Relaxed structures: Ba2ZrTiO6

In Ba2ZrTiO6, one O atom in 24 (next to 1 Ti) was replaced by N, F or As. All runs used one cell of 40 atoms, in which the atoms and the lattice relaxed.

N substituting for O (next to 1 Ti) in Ba2ZrTiO6 (P4mm), 1 in 24, spin-polarized, relaxed in PBEsol:
{"group": "I4mm", "cell": {"a": 11.48, "c": 8.322}, "sites": [["Ba", "8d", 0, 0.2489, 0.041], ["Ba", "8d", 0, 0.2517, 0.5416], ["N", "2a", 0, 0, 0.5304], ["O", "2a", 0, 0, 0.0222], ["O", "4b", 0, 0.5, 0.0225], ["O", "8c", 0.1211, 0.1211, 0.283], ["O", "8c", 0.1215, 0.1215, 0.7824], ["O", "8c", 0.2495, 0.2495, 0.035], ["O", "16e", 0.1209, 0.379, 0.2814], ["Ti", "2a", 0, 0, 0.3018], ["Ti", "2a", 0, 0, 0.7996], ["Ti", "4b", 0, 0.5, 0.3053], ["Zr", "8c", 0.2499, 0.2499, 0.7868]]}

F substituting for O (next to 1 Ti) in Ba2ZrTiO6 (P4mm), 1 in 24, spin-polarized, relaxed in PBEsol:
{"group": "I4mm", "cell": {"a": 11.481, "c": 8.301}, "sites": [["Ba", "8d", 0, 0.2508, 0.0387], ["Ba", "8d", 0, 0.255, 0.5388], ["F", "2a", 0, 0, 0.0358], ["O", "2a", 0, 0, 0.5366], ["O", "4b", 0, 0.5, 0.0238], ["O", "8c", 0.1202, 0.1202, 0.2845], ["O", "8c", 0.1203, 0.1203, 0.7874], ["O", "8c", 0.2497, 0.2497, 0.5354], ["O", "16e", 0.121, 0.3788, 0.2819], ["Ti", "2a", 0, 0, 0.3074], ["Ti", "2a", 0, 0, 0.7668], ["Ti", "4b", 0, 0.5, 0.3028], ["Zr", "8c", 0.25, 0.25, 0.2862]]}

As substituting for O (next to 1 Ti) in Ba2ZrTiO6 (P4mm), 1 in 24, spin-polarized, relaxed in PBEsol:
{"group": "I4mm", "cell": {"a": 11.506, "c": 8.557}, "sites": [["As", "2a", 0, 0, 0.0354], ["Ba", "8d", 0, 0.2514, 0.5395], ["Ba", "8d", 0, 0.2644, 0.0432], ["O", "2a", 0, 0, 0.5355], ["O", "4b", 0, 0.5, 0.0177], ["O", "8c", 0.1225, 0.1225, 0.7599], ["O", "8c", 0.1226, 0.1226, 0.3095], ["O", "8c", 0.2407, 0.2407, 0.0349], ["O", "16e", 0.1202, 0.3796, 0.781], ["Ti", "2a", 0, 0, 0.3172], ["Ti", "2a", 0, 0, 0.7555], ["Ti", "4b", 0, 0.5, 0.3063], ["Zr", "8c", 0.2496, 0.2496, 0.788]]}
